Crystal record: TaRhCoCd (I-4m2)

This crystal was modelled from TaRhCoZn (I-4m2) by replacing Zn by Cd.

VASP relaxed the cell in r2SCAN, with PBE PAW potentials (Co, Rh_pv, Cd, Ta_pv), a 450 eV cutoff, Gaussian smearing of 0.1 eV. That geometry also served for RPA@r2SCAN (VASP). A copy was also relaxed with PBEsol (VASP) and BEEF-vdW (VASP).

Computing times, on virtual CPUs of a shared Intel Xeon server
Method | k-points | One run
r2SCAN (VASP) | 12×12×12 | not given
r2SCAN (GPAW) | 12×12×12 | 3.8 min on 8 CPUs
PBEsol (VASP) | 12×12×12 | not given
BEEF-vdW (VASP) | 12×12×12 | not given
RPA@r2SCAN (VASP) | n/a | not given
One run is the wall time to compute the 4-atom cell from scratch, at fixed geometry with those k-points, plus any analysis of its bands, orbitals and charges, which differs between methods. The RPA's time for a cell covers about twenty starts of its program, on the primitive cell and several k-meshes, which count as one run.

The properties listed below are for a state with no moment on Co. The RPA's numerical error is about 5 meV per atom in a crystal with a clear gap and 15 in one without, or at times three times that, so it doesn't resolve smaller differences. Its formation energies count from magnetic elements whose own energies can be 0.1 to 0.2 eV per atom off. The Fermi velocity is from interpolated bands, which at times puts it 10 to 20% too low. BEEF-vdW is a GGA with nonlocal correlation for dispersion forces, fitted with surface chemistry in mind. The density of states is a broadened average over interpolated bands, and can be 20% or more from the value at the Fermi level itself.

data_TaRhCoCd
_symmetry_space_group_name_H-M 'I-4m2'
_symmetry_Int_Tables_number 119
_cell_length_a 4.176
_cell_length_b 4.176
_cell_length_c 6.859
_cell_angle_alpha 90
_cell_angle_beta 90
_cell_angle_gamma 90
loop_
_atom_site_label
_atom_site_fract_x
_atom_site_fract_y
_atom_site_fract_z
Co1 0.5 0 0.25
Cd1 0 0 0.5
Rh1 0 0.5 0.25
Ta1 0 0 0

Formation energy (eV/atom): r2SCAN gives −0.100, PBEsol gives −0.146, RPA@r2SCAN gives −0.157, BEEF-vdW gives −0.096
Volume per atom (Å³): r2SCAN gives 14.95, PBEsol gives 14.68, BEEF-vdW gives 15.46
Density of states at E_F (states/eV per atom): r2SCAN gives 0.40, PBEsol gives 0.42, BEEF-vdW gives 0.47
Mean Fermi velocity (10⁵ m/s): r2SCAN gives 4.9, PBEsol gives 4.7, BEEF-vdW gives 4.2

It has no band gap in r2SCAN, and the states at the Fermi level are mainly Co d and Rh d.

The machine-learned potential SevenNet-0 relaxes the crystal into a higher symmetry, or very nearly so.